Tetragonal Zr4TiC2N3 from first principles

The starting structure is that of ZrN (Fm-3m), with 2/5 of the N replaced by C and 1/5 of the Zr replaced by Ti in one ordered arrangement.

Method
The geometry is from r2SCAN (VASP, 520 eV cutoff) under symmetry constraints. Values from PBEsol (VASP) and the machine-learned potential SevenNet-0 follow a separate relaxation.

Computing times, on virtual CPUs of a shared AMD EPYC server
Method | k-points | One run
r2SCAN (VASP) | 9×9×9 | 2.5 min on 6 CPUs
PBEsol (VASP) | 9×9×9 | 3 min on 2 CPUs
SevenNet-0 | n/a | under 1 s on 1 CPU
One run is the wall time to compute the 10-atom cell from scratch, at fixed geometry with those k-points, plus any analysis of its bands, orbitals and charges, which differs between methods.

The formation energy's elemental references include diamond-cubic C. The density of states is a broadened average over interpolated bands, and can be 20% or more from the value at the Fermi level itself.

Properties
Property | r2SCAN | PBEsol | SevenNet-0
Formation energy (eV/atom) | −1.612 | −1.536 | −1.377
Volume per atom (Å³) | 12.03 | 11.75 | 12.10
Bulk modulus (GPa) | n/a | n/a | 228
Density of states at E_F (states/eV per atom) | 0.30 | 0.31 | n/a

It has no band gap in r2SCAN, and the states at the Fermi level are mainly Zr d and Ti d.

Stability
At 0 K, SevenNet-0 finds no imaginary vibration in a supercell of 40 atoms.

Structure
The crystal is tetragonal (I4/mmm). Its primitive cell in POSCAR format:
Zr4TiC2N3
1.0
0 -3.2503 0
-3.2503 0 0
1.6252 -1.6252 -11.3864
C N Ti Zr
2 3 1 4
Direct
0.0964 0.9036 0.8072
0.9036 0.0964 0.1928
0.7003 0.2997 0.5994
0.5 0.5 0
0.2997 0.7003 0.4006
0 0 0
0.5954 0.4046 0.8093
0.4046 0.5954 0.1907
0.8023 0.1977 0.3954
0.1977 0.8023 0.6046